Relaxed structures: In2AlPSb2

Hydrostatic pressure was applied to In2AlPSb2. The atoms and the lattice relaxed at each pressure.

In2AlPSb2 (C2/m), at 2 GPa, relaxed in PBE (VASP):
{"group": "C2/m", "cell": {"a": 6.095, "b": 5.79, "c": 17.185, "beta": 91.7}, "sites": [["Al", "4i", 0.0634, 0.5, 0.9287], ["In", "4i", 0.0472, 0.5, 0.3967], ["In", "4i", 0.1311, 0, 0.7936], ["P", "4i", 0.0431, 0, 0.0621], ["Sb", "4i", 0.0393, 0, 0.4183], ["Sb", "4i", 0.1237, 0.5, 0.767]]}

In2AlPSb2 (C2/m), at 4 GPa, relaxed in PBE (VASP):
{"group": "C2/m", "cell": {"a": 6.04, "b": 5.732, "c": 16.738, "beta": 91.5}, "sites": [["Al", "4i", 0.0568, 0.5, 0.9262], ["In", "4i", 0.0598, 0.5, 0.402], ["In", "4i", 0.1445, 0, 0.792], ["P", "4i", 0.0461, 0, 0.0633], ["Sb", "4i", 0.0504, 0, 0.417], ["Sb", "4i", 0.1366, 0.5, 0.7622]]}

In2AlPSb2 (C2/m), at 6 GPa, relaxed in PBE (VASP):
{"group": "C2/m", "cell": {"a": 5.984, "b": 5.672, "c": 16.499, "beta": 91.63}, "sites": [["Al", "4i", 0.0508, 0.5, 0.9248], ["In", "4i", 0.0657, 0.5, 0.4034], ["In", "4i", 0.1553, 0, 0.7928], ["P", "4i", 0.0486, 0, 0.0639], ["Sb", "4i", 0.0553, 0, 0.4163], ["Sb", "4i", 0.1478, 0.5, 0.7597]]}
